Relaxed structures: CH7B3O

In CH7B3O, every B atom was replaced by Al or Ga. Each began in the structure of CH7B3O, and the atoms and the lattice relaxed within its symmetry.

CH7B3O (P-1), relaxed in rVV10:
{"group": "P-1", "cell": {"a": 5.524, "b": 5.562, "c": 7.962, "alpha": 76.27, "beta": 75.32, "gamma": 77.59}, "sites": [["B", "2i", 0.0819, 0.3852, 0.2273], ["B", "2i", 0.2798, 0.5879, 0.2353], ["B", "2i", 0.3293, 0.2618, 0.3582], ["C", "2i", 0.4482, 0.8895, 0.7516], ["H", "2i", 0.1235, 0.6063, 0.1304], ["H", "2i", 0.1264, 0.2566, 0.1179], ["H", "2i", 0.1277, 0.5899, 0.6824], ["H", "2i", 0.1905, 0.1158, 0.4469], ["H", "2i", 0.1913, 0.7361, 0.3308], ["H", "2i", 0.4144, 0.3411, 0.4563], ["H", "2i", 0.4769, 0.6158, 0.1322], ["O", "2i", 0.2844, 0.001, 0.8348]]}

CH7B3O (P-1), relaxed in r2SCAN+D3(BJ):
{"group": "P-1", "cell": {"a": 5.541, "b": 5.584, "c": 8.022, "alpha": 75.53, "beta": 75.41, "gamma": 77.43}, "sites": [["B", "2i", 0.0857, 0.3832, 0.2288], ["B", "2i", 0.2831, 0.5839, 0.2352], ["B", "2i", 0.3314, 0.2599, 0.3585], ["C", "2i", 0.4487, 0.8891, 0.7504], ["H", "2i", 0.1222, 0.5907, 0.6824], ["H", "2i", 0.1288, 0.6025, 0.1307], ["H", "2i", 0.1293, 0.2554, 0.1218], ["H", "2i", 0.1943, 0.1138, 0.4461], ["H", "2i", 0.1951, 0.7315, 0.3281], ["H", "2i", 0.4171, 0.3373, 0.4547], ["H", "2i", 0.479, 0.611, 0.1334], ["O", "2i", 0.2886, 0.9983, 0.8329]]}

CH7Ga3O (P-1), relaxed in r2SCAN+D3(BJ):
{"group": "P-1", "cell": {"a": 6.613, "b": 6.706, "c": 9.045, "alpha": 74.16, "beta": 69.0, "gamma": 74.42}, "sites": [["C", "2i", 0.4087, 0.8971, 0.757], ["Ga", "2i", 0.0596, 0.3344, 0.2107], ["Ga", "2i", 0.2362, 0.6035, 0.2432], ["Ga", "2i", 0.2864, 0.2237, 0.4137], ["H", "2i", 0.0706, 0.748, 0.358], ["H", "2i", 0.1024, 0.5876, 0.1152], ["H", "2i", 0.1867, 0.6445, 0.692], ["H", "2i", 0.1918, 0.1902, 0.0882], ["H", "2i", 0.2107, 0.0084, 0.4708], ["H", "2i", 0.3834, 0.2939, 0.5193], ["H", "2i", 0.4706, 0.6363, 0.1378], ["O", "2i", 0.2656, 0.9619, 0.8556]]}
